Relaxed structures from a DFT study of Ca on Si's site in SiO2 (P3221)

They can include metastable forms and reference structures, such as a clean host or a free molecule. Learned potentials proposed many of the starting structures, and made any amorphous part.

A periodic cell (CaO48Si23, charge -2), relaxed in r2SCAN:
72
Lattice="-4.9196 -8.521 0 -9.8392 0 0 0 0 -10.8317" pbc="T T T"
Si -13.384 -6.216 -10.8
Si -6.177 -1.982 -10.726
O -9.499 -2.064 -10.381
O -11.861 -5.976 -10.332
O -6.966 -5.918 -10.156
O -4.685 -1.72 -10.162
O -2.217 -2.559 -9.8
O -9.391 -6.75 -9.698
O -7.144 -2.562 -9.574
O -4.508 -6.544 -9.544
Si -10.934 -6.732 -9.187
Si -3.609 -2.201 -9.064
Si -8.697 -2.537 -9.035
O -11.448 -8.177 -8.936
Si -5.978 -6.319 -8.913
O -9.182 -4.052 -8.623
O -6.47 -7.724 -8.3
O -4.111 -3.514 -8.287
O -3.389 -1.025 -8.003
O -10.96 -5.752 -7.857
O -6.049 -5.131 -7.811
O -9.065 -1.639 -7.821
Si -10.044 -4.531 -7.332
Ca -7.813 -0.006 -7.219
Si -2.438 0.001 -7.222
Si -5.125 -3.988 -7.109
O -4.133 -6.877 -6.633
O -10.968 -3.387 -6.633
O -6.041 -2.766 -6.584
O -8.309 -7.492 -6.445
O -9.032 -5.005 -6.152
O -1.556 -0.796 -6.139
O -4.267 -4.472 -5.817
Si -10.898 -2.201 -5.53
O -6.522 -0.341 -5.503
Si -8.529 -6.32 -5.379
Si -3.775 -5.986 -5.41
Si -6.011 -1.788 -5.252
O -12.063 -5.962 -4.869
O -9.427 -1.976 -4.901
O -4.468 -1.773 -4.742
O -7.136 -5.964 -4.644
O -9.602 -6.804 -4.281
O -2.044 -2.606 -4.286
O -4.581 -6.467 -4.068
O -6.941 -2.543 -4.109
Si -11.095 -6.541 -3.717
Si -8.464 -2.304 -3.643
Si -3.482 -2.305 -3.61
Si -6.071 -6.405 -3.514
O -8.993 -3.669 -2.968
O -6.466 -7.86 -2.943
O -11.631 -7.823 -2.907
O -4.109 -3.601 -2.882
O -10.937 -5.401 -2.569
O -8.576 -1.102 -2.55
O -3.367 -1.149 -2.474
O -6.084 -5.317 -2.324
Si -9.989 -4.315 -1.879
Si -7.65 0 -1.806
Si -2.471 -0.001 -1.804
Si -5.069 -4.206 -1.733
O -11.005 -3.204 -1.291
O -13.493 -7.414 -1.065
O -8.291 -7.375 -1.134
O -6.018 -3.119 -1.047
O -9.033 -4.924 -0.728
O -6.717 -0.7 -0.701
O -1.547 -0.661 -0.663
O -4.078 -4.85 -0.64
Si -10.992 -2.119 -0.098
Si -8.405 -6.219 0.001

A periodic cell (CaO48Si23), relaxed in r2SCAN:
72
Lattice="-4.9196 -8.521 0 -9.8392 0 0 0 0 -10.8317" pbc="T T T"
Si -10.848 -1.896 -10.546
O -7.22 -6.104 -10.294
O -11.996 -5.756 -10.234
O -4.695 -1.76 -10.027
O -7.161 -2.6 -9.934
O -9.669 -6.897 -9.685
O -4.678 -6.498 -9.642
O -2.19 -2.434 -9.602
O -9.569 -1.522 -9.539
Si -11.167 -6.609 -9.076
Si -6.198 -6.29 -9.104
Si -8.38 -2.508 -8.936
Si -3.633 -2.23 -8.912
O -11.978 -7.884 -8.695
O -9.06 -3.925 -8.616
O -6.519 -7.667 -8.28
O -4.03 -3.598 -8.153
O -6.179 -5.067 -8.051
O -10.93 -5.557 -7.832
O -3.484 -1.04 -7.829
Ca -13.861 -8.184 -7.713
O -7.969 -1.846 -7.436
Si -9.933 -4.422 -7.322
Si -7.449 -8.452 -7.183
Si -4.918 -4.522 -7.164
O -6.539 -1.666 -7.114
O -10.68 -3.129 -6.697
O -4.114 -5.817 -6.611
O -8.389 -7.48 -6.336
O -1.358 -0.625 -6.292
O -8.906 -4.928 -6.187
O -5.478 -3.694 -5.909
O -13.191 -8.114 -5.644
Si -6.168 -2.269 -5.57
Si -1.23 -2.074 -5.545
Si -13.342 -6.61 -5.259
Si -8.46 -6.212 -5.333
O -2.659 -2.488 -4.948
O -11.969 -5.84 -4.834
O -6.99 -5.993 -4.731
O -7.479 -2.436 -4.699
O -5.042 -1.491 -4.679
O -10.023 -1.917 -4.349
O -9.49 -6.467 -4.125
O -4.52 -6.388 -4.01
Si -3.791 -2.171 -3.849
Si -10.984 -6.131 -3.595
Si -8.603 -2.1 -3.61
Si -6.027 -6.355 -3.486
O -4.223 -3.563 -3.156
O -6.478 -7.754 -2.825
O -11.437 -7.404 -2.724
O -10.971 -4.787 -2.681
O -8.717 -3.421 -2.684
O -3.201 -1.23 -2.674
O -8.277 -0.85 -2.654
O -6.132 -5.209 -2.353
Si -5.067 -4.096 -1.885
Si -12.399 -8.277 -1.782
Si -9.827 -4.12 -1.754
Si -2.454 -0.092 -1.804
O -5.854 -2.824 -1.309
O -8.515 -7.744 -1.078
O -13.463 -7.298 -1.053
O -9.155 -5.249 -0.872
O -4.132 -4.718 -0.72
O -10.431 -3.029 -0.749
O -1.493 -0.638 -0.601
O -6.582 -0.467 -0.635
Si -8.677 -6.515 -0.049
Si -3.614 -6.071 0.001
Si -6.06 -1.864 -0.039

A periodic cell (CaO48Si23, charge +2), relaxed in r2SCAN:
72
Lattice="-4.9196 -8.521 0 -9.8392 0 0 0 0 -10.8317" pbc="T T T"
Si -8.877 -6.512 -10.806
Si -3.7 -6.238 -10.79
Si -10.85 -1.797 -10.55
O -7.449 -6.014 -10.224
O -4.605 -1.841 -10.149
O -7.122 -2.56 -9.967
O -12.196 -6.056 -9.915
O -4.884 -6.629 -9.707
O -9.526 -1.435 -9.56
O -9.822 -7.005 -9.54
O -2.099 -2.413 -9.541
Si -6.359 -6.237 -9.113
Si -8.337 -2.455 -8.974
Si -3.591 -2.217 -8.957
Si -11.165 -6.491 -8.77
O -9.031 -3.842 -8.58
O -6.709 -7.559 -8.211
O -4.003 -3.575 -8.198
O -6.216 -4.964 -8.138
O -12.187 -7.566 -7.912
O -3.552 -1.024 -7.859
Ca -14.329 -8.298 -7.804
O -10.863 -5.405 -7.648
O -7.948 -1.697 -7.506
Si -4.956 -4.449 -7.258
Si -9.791 -4.287 -7.209
Si -7.581 -8.438 -7.132
O -6.52 -1.693 -7.125
O -4.127 -5.785 -6.793
O -10.563 -3.038 -6.562
O -12.375 -7.727 -6.43
O -1.366 -0.559 -6.314
O -8.544 -7.537 -6.235
O -8.726 -4.902 -6.181
O -5.45 -3.71 -5.924
Si -6.197 -2.317 -5.553
Si -13.183 -6.462 -5.549
Si -1.228 -1.98 -5.461
Si -8.43 -6.213 -5.288
O -2.702 -2.301 -4.949
O -6.908 -6.143 -4.779
O -12.003 -5.699 -4.808
O -7.588 -2.486 -4.804
O -5.145 -1.548 -4.573
O -4.452 -7.012 -4.491
O -10.037 -1.833 -4.248
O -9.503 -6.316 -4.096
Si -3.814 -2.132 -3.789
Si -5.849 -6.651 -3.67
Si -11.003 -6.031 -3.559
Si -8.599 -2.187 -3.584
O -4.058 -3.595 -3.155
O -6.459 -7.911 -2.874
O -11.487 -7.331 -2.75
O -11.045 -4.684 -2.667
O -8.701 -3.515 -2.658
O -8.149 -0.917 -2.715
O -5.667 -5.5 -2.567
O -3.335 -1.198 -2.564
Si -4.882 -4.251 -1.937
Si -12.313 -8.348 -1.814
Si -2.527 -0.046 -1.769
Si -9.893 -4.076 -1.709
O -5.843 -3.107 -1.319
O -8.582 -7.622 -1.1
O -13.401 -7.484 -0.968
O -10.392 -2.843 -0.819
O -6.421 -0.578 -0.755
O -9.519 -5.237 -0.678
O -3.99 -4.845 -0.707
O -1.603 -0.523 -0.501
Si -5.976 -2.006 -0.151

A periodic cell (CaO48Si23, charge +4), relaxed in r2SCAN:
72
Lattice="-4.9196 -8.521 0 -9.8392 0 0 0 0 -10.8317" pbc="T T T"
Si -8.48 -6.283 -10.751
O -9.667 -2.147 -10.396
O -12.034 -5.93 -10.098
O -7.156 -2.832 -10.146
O -7.123 -5.859 -10.02
Si -8.658 -3.309 -9.959
O -4.82 -1.581 -10.048
O -4.646 -6.718 -9.89
O -9.584 -6.872 -9.741
O -2.325 -2.338 -9.54
Si -11.025 -6.605 -9.076
Si -5.983 -6.504 -9.051
Si -3.789 -2.091 -8.923
O -6.556 -7.934 -8.566
O -9.045 -3.96 -8.562
O -11.43 -8.165 -8.541
O -4.308 -3.446 -8.248
O -12.84 -8.337 -7.856
O -10.786 -5.758 -7.693
O -5.727 -5.6 -7.739
O -3.679 -0.911 -7.75
O -7.925 -1.008 -7.362
Si -7.345 -8.46 -7.289
Si -9.947 -4.387 -7.288
Si -5.077 -4.273 -7.114
O -10.917 -3.22 -6.764
O -8.162 -7.263 -6.5
O -6.278 -3.375 -6.482
Ca -10.281 -8.183 -6.435
O -1.448 -0.655 -6.259
O -8.934 -4.763 -6.086
O -7.205 -0.913 -5.973
O -4.025 -4.589 -5.914
Si -11.025 -2.099 -5.599
Si -8.409 -6.089 -5.373
Si -6.469 -2.298 -5.333
O -5.003 -1.694 -4.843
O -9.697 -1.995 -4.724
O -2.457 -2.461 -4.649
O -9.685 -6.744 -4.533
O -7.114 -5.824 -4.516
Si -3.671 -5.125 -4.466
O -11.968 -5.484 -4.263
O -4.593 -6.347 -4.004
O -7.277 -2.743 -4.046
Si -3.784 -2.14 -3.834
Si -10.938 -6.489 -3.491
Si -8.734 -2.289 -3.483
Si -6.1 -6.396 -3.4
O -4.155 -3.791 -3.319
O -11.552 -7.937 -3.157
O -6.528 -7.871 -2.953
O -9.259 -3.575 -2.677
O -3.599 -1.062 -2.663
O -8.61 -1.022 -2.505
O -6.098 -5.301 -2.196
O -10.544 -5.766 -2.1
Si -7.543 -8.52 -1.875
Si -12.51 -8.442 -1.921
Si -5.027 -4.167 -1.822
Si -10.128 -4.313 -1.584
O -5.656 -2.761 -1.45
O -13.269 -7.14 -1.347
O -8.337 -7.269 -1.177
O -11.331 -3.427 -1.012
O -1.788 -0.78 -0.755
O -4.009 -4.694 -0.709
O -6.729 -0.532 -0.693
O -9.044 -4.655 -0.278
Si -3.577 -6.137 -0.099
Si -6.095 -1.898 -0.14
Si -1.398 -2.135 -0.002

A periodic cell (CaO48Si23, charge -1, atomic moments summing to 0.8 μB), relaxed in r2SCAN:
72
Lattice="-4.9196 -8.521 0 -9.8392 0 0 0 0 -10.8317" pbc="T T T"
Si -13.406 -6.231 -10.8
Si -6.152 -1.986 -10.756
O -9.492 -2.069 -10.412
O -11.877 -6.037 -10.315
O -6.967 -5.922 -10.163
O -4.674 -1.71 -10.165
O -2.2 -2.557 -9.79
O -9.384 -6.743 -9.691
O -7.123 -2.574 -9.601
O -4.512 -6.568 -9.532
Si -10.909 -6.694 -9.168
Si -8.676 -2.567 -9.101
Si -3.6 -2.203 -9.068
Si -5.993 -6.336 -8.921
O -11.407 -8.161 -8.849
O -9.15 -4.044 -8.591
O -6.479 -7.736 -8.294
O -4.114 -3.526 -8.313
O -3.4 -1.042 -7.981
O -9.07 -1.625 -7.899
O -10.96 -5.719 -7.85
O -6.043 -5.155 -7.808
Si -10.033 -4.51 -7.304
Ca -7.846 -0.024 -7.183
Si -2.454 -0.001 -7.212
Si -5.114 -4.006 -7.133
O -4.125 -6.887 -6.58
O -10.95 -3.35 -6.633
O -6.027 -2.78 -6.593
O -8.331 -7.488 -6.447
O -9.041 -4.999 -6.123
O -1.552 -0.776 -6.125
O -4.243 -4.476 -5.841
Si -10.896 -2.179 -5.51
O -6.468 -0.362 -5.531
Si -8.528 -6.322 -5.366
Si -3.759 -5.962 -5.362
Si -5.966 -1.835 -5.252
O -9.404 -1.954 -4.917
O -12.048 -5.959 -4.848
O -4.438 -1.793 -4.741
O -7.127 -5.966 -4.648
O -9.597 -6.811 -4.263
O -2.018 -2.601 -4.261
O -4.582 -6.473 -4.057
O -6.938 -2.516 -4.119
Si -11.08 -6.537 -3.686
Si -8.468 -2.304 -3.64
Si -3.461 -2.318 -3.587
Si -6.081 -6.417 -3.505
O -6.483 -7.876 -2.951
O -8.994 -3.676 -2.982
O -11.638 -7.839 -2.921
O -4.094 -3.633 -2.899
O -10.935 -5.41 -2.534
O -8.568 -1.115 -2.538
O -3.38 -1.169 -2.446
O -6.079 -5.332 -2.312
Si -9.987 -4.304 -1.874
Si -7.652 -0.001 -1.801
Si -2.487 0 -1.799
Si -5.057 -4.218 -1.74
O -11.009 -3.186 -1.306
O -13.507 -7.418 -1.073
O -8.309 -7.361 -1.15
O -5.998 -3.099 -1.09
O -9.04 -4.901 -0.706
O -6.724 -0.677 -0.668
O -4.079 -4.851 -0.623
O -1.561 -0.642 -0.645
Si -11.001 -2.107 -0.109
Si -8.406 -6.213 -0.01

A periodic cell (CaO48Si23, charge +1, atomic moments summing to 0.8 μB), relaxed in r2SCAN:
72
Lattice="-4.9196 -8.521 0 -9.8392 0 0 0 0 -10.8317" pbc="T T T"
Si -10.881 -1.837 -10.567
O -7.274 -6.037 -10.294
O -12.04 -5.893 -10.172
O -7.175 -2.618 -9.96
O -4.683 -1.814 -10.044
O -4.731 -6.541 -9.673
O -9.686 -6.917 -9.625
O -2.159 -2.476 -9.605
O -9.572 -1.489 -9.568
Si -6.244 -6.26 -9.122
Si -11.14 -6.557 -8.98
Si -8.393 -2.501 -8.966
Si -3.608 -2.254 -8.928
O -9.097 -3.891 -8.602
O -11.971 -7.814 -8.421
O -6.578 -7.626 -8.284
O -3.99 -3.619 -8.16
O -6.174 -5.038 -8.074
Ca -14.045 -8.228 -7.792
O -10.938 -5.5 -7.768
O -3.466 -1.057 -7.849
O -7.98 -1.79 -7.488
Si -9.901 -4.386 -7.268
Si -7.46 -8.463 -7.181
Si -4.917 -4.506 -7.186
O -6.545 -1.737 -7.148
O -4.119 -5.822 -6.644
O -10.655 -3.141 -6.578
O -1.284 -0.606 -6.353
O -8.399 -7.546 -6.277
O -8.829 -4.962 -6.219
O -5.443 -3.699 -5.908
O -12.947 -8.061 -5.847
Si -6.188 -2.299 -5.579
Si -1.212 -2.017 -5.5
Si -13.276 -6.561 -5.336
Si -8.429 -6.233 -5.324
O -2.669 -2.319 -4.919
O -11.956 -5.798 -4.823
O -7.535 -2.484 -4.764
O -6.944 -6.038 -4.747
O -5.113 -1.505 -4.643
O -10.009 -1.837 -4.302
O -4.495 -6.675 -4.122
O -9.475 -6.426 -4.119
Si -3.828 -2.125 -3.818
Si -10.964 -6.108 -3.576
Si -8.584 -2.141 -3.602
Si -5.983 -6.47 -3.525
O -4.168 -3.576 -3.182
O -6.509 -7.824 -2.837
O -11.422 -7.385 -2.716
O -10.982 -4.766 -2.67
O -8.7 -3.468 -2.69
O -8.176 -0.889 -2.684
O -3.332 -1.202 -2.585
O -5.981 -5.31 -2.41
Si -4.999 -4.137 -1.915
Si -12.353 -8.306 -1.785
Si -2.541 -0.05 -1.773
Si -9.86 -4.069 -1.742
O -5.848 -2.906 -1.325
O -8.577 -7.605 -1.127
O -13.455 -7.361 -1.055
O -10.458 -2.865 -0.872
O -9.298 -5.139 -0.716
O -4.064 -4.746 -0.734
O -6.548 -0.499 -0.623
O -1.625 -0.548 -0.51
Si -6.042 -1.928 -0.067
Si -8.739 -6.451 -0.019
Si -3.643 -6.126 -0.014

A periodic cell (CaO48Si23, charge +3, atomic moments summing to 0.8 μB), relaxed in r2SCAN:
72
Lattice="-4.9196 -8.521 0 -9.8392 0 0 0 0 -10.8317" pbc="T T T"
Si -1.378 -2.138 -10.824
Si -8.462 -6.266 -10.744
O -9.647 -2.14 -10.389
O -12.021 -5.879 -10.133
O -7.13 -2.831 -10.149
O -4.771 -1.616 -10.074
O -7.106 -5.855 -10.003
Si -8.634 -3.306 -9.966
O -4.65 -6.702 -9.887
O -9.589 -6.799 -9.766
O -2.308 -2.381 -9.542
Si -11.054 -6.612 -9.08
Si -5.974 -6.497 -9.024
Si -3.77 -2.115 -8.915
O -8.992 -3.93 -8.557
O -11.48 -8.054 -8.527
O -6.544 -7.93 -8.531
O -4.304 -3.461 -8.237
O -8.542 -0.056 -8.183
O -3.663 -0.937 -7.76
O -10.802 -5.663 -7.745
O -5.703 -5.607 -7.71
O -8.591 -1.06 -7.533
Si -7.38 -8.458 -7.273
Si -9.933 -4.356 -7.299
Si -5.047 -4.279 -7.074
O -10.859 -3.15 -6.77
Ca -10.472 -8.142 -6.552
O -8.232 -7.266 -6.539
O -6.212 -3.435 -6.366
O -1.499 -0.629 -6.205
O -8.956 -4.772 -6.076
O -7.106 -0.949 -5.964
O -3.941 -4.618 -5.915
Si -10.984 -2.069 -5.569
Si -8.443 -6.117 -5.39
Si -6.431 -2.234 -5.317
O -4.918 -1.73 -4.804
O -9.649 -1.938 -4.715
O -2.366 -2.489 -4.58
O -9.683 -6.753 -4.505
O -7.127 -5.888 -4.547
Si -3.651 -5.129 -4.449
O -11.956 -5.502 -4.222
O -4.593 -6.344 -4.009
O -7.214 -2.757 -4.013
Si -3.723 -2.147 -3.817
Si -10.911 -6.492 -3.46
Si -8.665 -2.278 -3.499
Si -6.102 -6.396 -3.42
O -4.109 -3.807 -3.305
O -11.519 -7.931 -3.104
O -6.494 -7.872 -2.936
O -9.238 -3.566 -2.711
O -3.537 -1.09 -2.617
O -8.573 -1.037 -2.476
O -6.119 -5.29 -2.225
O -10.503 -5.749 -2.08
Si -7.503 -8.517 -1.851
Si -12.489 -8.447 -1.892
Si -5.028 -4.178 -1.842
Si -10.091 -4.284 -1.599
O -5.644 -2.768 -1.458
O -13.28 -7.161 -1.325
O -8.297 -7.255 -1.172
O -11.301 -3.397 -1.038
O -4.023 -4.706 -0.721
O -1.758 -0.762 -0.713
O -6.696 -0.532 -0.672
O -8.995 -4.622 -0.295
Si -3.564 -6.134 -0.09
Si -6.065 -1.903 -0.139

A periodic cell (CaO48Si23, charge +2), relaxed in r2SCAN:
72
Lattice="-4.9196 -8.521 0 -9.8392 0 0 0 0 -10.8317" pbc="T T T"
Si -8.981 -6.423 -10.453
O -4.697 -2.065 -10.368
O -5.29 -6.682 -10.216
O -9.498 -1.686 -10.178
O -7.133 -2.855 -9.7
O -2.126 -2.321 -9.729
O -10.29 -7.036 -9.608
O -12.683 -6.046 -9.624
O -7.788 -6.24 -9.361
Si -3.63 -2.231 -9.185
Si -8.416 -2.142 -9.097
Si -6.268 -6.539 -8.949
Si -11.44 -6.273 -8.65
O -3.986 -3.56 -8.37
O -7.907 -0.646 -8.427
O -10.592 -4.951 -8.29
O -3.644 -0.969 -8.153
O -6.295 -7.963 -8.077
O -5.719 -5.462 -7.891
O -9.08 -2.838 -7.787
O -6.647 -0.782 -7.69
Si -2.652 -0.105 -7.252
O -12.263 -6.678 -7.169
Si -4.896 -4.24 -7.25
Si -9.865 -4.13 -7.14
O -5.92 -3.202 -6.565
Ca -9.348 -0.274 -6.571
O -8.461 -7.546 -6.484
O -7.025 -0.88 -6.272
O -8.85 -4.967 -6.224
O -11.073 -3.568 -6.231
O -1.753 -0.994 -6.186
O -3.892 -4.729 -6.081
Si -12.951 -6.087 -5.76
Si -8.413 -6.31 -5.434
Si -6.175 -2.113 -5.434
Si -1.404 -2.313 -5.268
O -4.394 -7.011 -5.027
O -6.874 -6.146 -4.971
O -9.749 -1.93 -4.713
O -4.836 -1.577 -4.721
O -11.849 -5.986 -4.632
O -7.242 -2.551 -4.327
O -9.382 -6.637 -4.188
O -2.466 -2.565 -4.136
Si -5.646 -6.431 -3.974
Si -10.843 -6.54 -3.495
Si -8.637 -2.322 -3.544
Si -3.759 -1.812 -3.513
O -5.133 -5.061 -3.303
O -11.383 -7.945 -2.892
O -3.306 -0.419 -2.875
O -6.195 -7.346 -2.741
O -8.952 -3.671 -2.724
O -8.572 -0.998 -2.64
O -4.278 -2.792 -2.371
O -10.828 -5.464 -2.304
Si -4.864 -4.224 -1.943
Si -7.32 -8.123 -1.812
Si -7.466 -0.135 -1.821
Si -9.964 -4.31 -1.602
O -10.892 -3.078 -1.151
O -6.159 -3.803 -1.052
O -3.884 -5.053 -0.973
O -13.157 -7.595 -0.902
O -8.365 -7.288 -0.872
O -6.663 -1.167 -0.893
O -1.569 -0.555 -0.812
O -9.296 -4.957 -0.271
Si -6.147 -2.47 -0.122
Si -1.114 -1.896 -0.071
Si -3.826 -6.355 -0.026

A periodic cell (CaO48Si23, charge +4), relaxed in HSE06:
72
Lattice="-4.9196 -8.521 0 -9.8392 0 0 0 0 -10.8317" pbc="T T T"
Si -8.5 -6.301 -10.742
O -9.676 -2.158 -10.417
O -7.172 -2.848 -10.153
O -12.061 -5.937 -10.084
O -7.152 -5.877 -10.008
Si -8.677 -3.326 -9.98
O -4.844 -1.598 -10.025
O -4.674 -6.715 -9.913
O -9.618 -6.869 -9.743
O -2.334 -2.344 -9.562
Si -11.046 -6.591 -9.062
Si -5.992 -6.496 -9.053
Si -3.783 -2.088 -8.924
O -6.538 -7.924 -8.55
O -9.057 -3.959 -8.575
O -11.448 -8.135 -8.49
O -4.278 -3.439 -8.229
O -12.789 -8.335 -7.815
O -5.724 -5.58 -7.757
O -3.66 -0.899 -7.765
O -10.799 -5.741 -7.693
O -7.858 -0.986 -7.353
Si -7.326 -8.464 -7.284
Si -9.944 -4.387 -7.292
Si -5.07 -4.267 -7.12
O -10.898 -3.224 -6.751
O -8.153 -7.29 -6.473
O -6.267 -3.372 -6.488
Ca -10.245 -8.18 -6.433
O -1.434 -0.668 -6.263
O -8.917 -4.783 -6.114
O -7.168 -0.913 -6.007
O -4.037 -4.596 -5.907
Si -11.019 -2.104 -5.592
Si -8.419 -6.099 -5.372
Si -6.459 -2.298 -5.342
O -5.002 -1.695 -4.841
O -9.701 -1.99 -4.711
O -9.71 -6.735 -4.551
O -2.457 -2.454 -4.649
O -7.144 -5.819 -4.494
Si -3.696 -5.121 -4.455
O -11.994 -5.491 -4.264
O -7.279 -2.731 -4.065
O -4.619 -6.34 -3.998
Si -3.782 -2.135 -3.839
Si -10.949 -6.472 -3.497
Si -8.724 -2.274 -3.483
Si -6.118 -6.386 -3.391
O -4.153 -3.788 -3.323
O -11.537 -7.922 -3.143
O -6.547 -7.86 -2.95
O -9.228 -3.554 -2.66
O -3.598 -1.068 -2.662
O -8.592 -1.006 -2.519
O -6.114 -5.295 -2.187
O -10.523 -5.743 -2.123
Si -12.491 -8.445 -1.916
Si -2.627 -0.002 -1.873
Si -5.024 -4.181 -1.824
Si -10.12 -4.295 -1.595
O -5.635 -2.774 -1.44
O -13.266 -7.161 -1.337
O -8.35 -7.285 -1.165
O -11.336 -3.423 -1.036
O -1.789 -0.785 -0.763
O -3.995 -4.713 -0.732
O -6.718 -0.553 -0.698
O -9.049 -4.663 -0.283
Si -3.585 -6.152 -0.104
Si -6.103 -1.921 -0.134
Si -1.403 -2.142 -0.018

A periodic cell (CaO48Si23, charge +3, net moment 1 μB), relaxed in HSE06:
72
Lattice="-4.9196 -8.521 0 -9.8392 0 0 0 0 -10.8317" pbc="T T T"
Si -1.375 -2.146 -10.827
Si -8.481 -6.281 -10.741
O -9.648 -2.158 -10.39
O -12.046 -5.865 -10.14
O -7.135 -2.844 -10.148
O -7.139 -5.863 -9.985
Si -8.636 -3.329 -9.979
O -4.791 -1.628 -10.049
O -4.676 -6.69 -9.894
O -9.621 -6.794 -9.771
O -2.311 -2.388 -9.551
Si -11.077 -6.578 -9.084
Si -5.989 -6.481 -9.016
Si -3.766 -2.119 -8.914
O -8.986 -3.933 -8.557
O -11.522 -8.011 -8.514
O -6.529 -7.915 -8.503
O -8.539 -0.026 -8.255
O -4.279 -3.461 -8.22
O -10.814 -5.638 -7.756
O -3.651 -0.929 -7.781
O -5.706 -5.584 -7.717
O -8.604 -0.98 -7.629
Si -7.376 -8.466 -7.263
Si -9.922 -4.355 -7.301
Si -5.042 -4.271 -7.066
O -10.83 -3.146 -6.761
Ca -10.477 -8.14 -6.56
O -8.239 -7.299 -6.513
O -6.194 -3.434 -6.349
O -1.489 -0.642 -6.205
O -8.942 -4.797 -6.098
O -7.061 -0.949 -5.976
O -3.936 -4.639 -5.922
Si -10.971 -2.074 -5.559
Si -8.456 -6.136 -5.385
Si -6.409 -2.213 -5.315
O -4.889 -1.74 -4.79
O -9.633 -1.929 -4.715
O -2.346 -2.502 -4.567
O -9.713 -6.754 -4.525
O -7.154 -5.902 -4.525
Si -3.665 -5.134 -4.446
O -11.975 -5.515 -4.221
O -4.615 -6.342 -4.01
O -7.201 -2.739 -4.013
Si -3.703 -2.155 -3.808
Si -10.923 -6.49 -3.464
Si -8.648 -2.265 -3.501
Si -6.116 -6.398 -3.411
O -4.105 -3.819 -3.304
O -11.515 -7.922 -3.077
O -6.494 -7.872 -2.918
O -9.223 -3.547 -2.706
O -3.512 -1.111 -2.601
O -8.568 -1.026 -2.479
O -6.128 -5.283 -2.227
O -10.485 -5.737 -2.101
Si -12.484 -8.451 -1.88
Si -5.031 -4.18 -1.849
Si -2.574 -0.006 -1.838
Si -10.084 -4.275 -1.614
O -5.631 -2.771 -1.452
O -13.289 -7.182 -1.306
O -8.301 -7.278 -1.154
O -11.295 -3.399 -1.044
O -4.024 -4.718 -0.743
O -1.743 -0.759 -0.697
O -6.697 -0.55 -0.667
O -8.996 -4.629 -0.304
Si -3.583 -6.138 -0.095
Si -6.069 -1.921 -0.133

A periodic cell (CaO48Si23, charge +2), relaxed in HSE06:
72
Lattice="-4.9196 -8.521 0 -9.8392 0 0 0 0 -10.8317" pbc="T T T"
Si -8.871 -6.519 -10.79
Si -3.702 -6.246 -10.796
Si -10.848 -1.816 -10.552
O -7.456 -6.019 -10.194
O -4.626 -1.841 -10.137
O -7.14 -2.56 -9.972
O -12.211 -6.042 -9.917
O -4.884 -6.645 -9.716
O -2.111 -2.421 -9.557
O -9.849 -6.991 -9.544
O -9.538 -1.449 -9.548
Si -6.344 -6.24 -9.108
Si -8.344 -2.455 -8.968
Si -3.592 -2.203 -8.963
Si -11.184 -6.476 -8.773
O -9.024 -3.842 -8.563
O -6.668 -7.554 -8.193
O -6.191 -4.962 -8.155
O -4.001 -3.542 -8.18
O -12.189 -7.553 -7.887
O -3.528 -0.999 -7.884
Ca -14.308 -8.307 -7.81
O -10.88 -5.391 -7.656
O -7.94 -1.686 -7.511
Si -4.958 -4.43 -7.263
Si -9.795 -4.296 -7.205
Si -7.554 -8.439 -7.135
O -6.557 -1.685 -7.114
O -4.119 -5.738 -6.78
O -12.38 -7.679 -6.454
O -10.567 -3.062 -6.539
O -1.35 -0.582 -6.333
O -8.523 -7.56 -6.231
O -8.741 -4.937 -6.187
O -5.492 -3.704 -5.946
Si -13.19 -6.441 -5.556
Si -6.214 -2.316 -5.56
Si -1.225 -1.986 -5.46
Si -8.44 -6.236 -5.289
O -2.691 -2.295 -4.931
O -6.926 -6.146 -4.77
O -12.018 -5.707 -4.784
O -7.591 -2.477 -4.79
O -5.147 -1.561 -4.599
O -4.464 -7.001 -4.513
O -10.032 -1.818 -4.258
O -9.522 -6.356 -4.112
Si -3.821 -2.114 -3.796
Si -5.852 -6.641 -3.679
Si -11.004 -6.046 -3.553
Si -8.607 -2.172 -3.581
O -4.047 -3.566 -3.136
O -6.444 -7.892 -2.861
O -11.485 -7.336 -2.736
O -11.02 -4.705 -2.663
O -8.709 -3.49 -2.652
O -8.156 -0.899 -2.726
O -5.669 -5.478 -2.595
O -3.349 -1.155 -2.591
Si -4.878 -4.25 -1.942
Si -12.31 -8.355 -1.81
Si -2.514 -0.043 -1.771
Si -9.88 -4.088 -1.708
O -5.842 -3.131 -1.3
O -8.555 -7.639 -1.063
O -13.39 -7.503 -0.952
O -10.398 -2.879 -0.801
O -6.42 -0.604 -0.771
O -9.469 -5.246 -0.696
O -3.987 -4.868 -0.73
O -1.587 -0.551 -0.521
Si -5.984 -2.021 -0.147
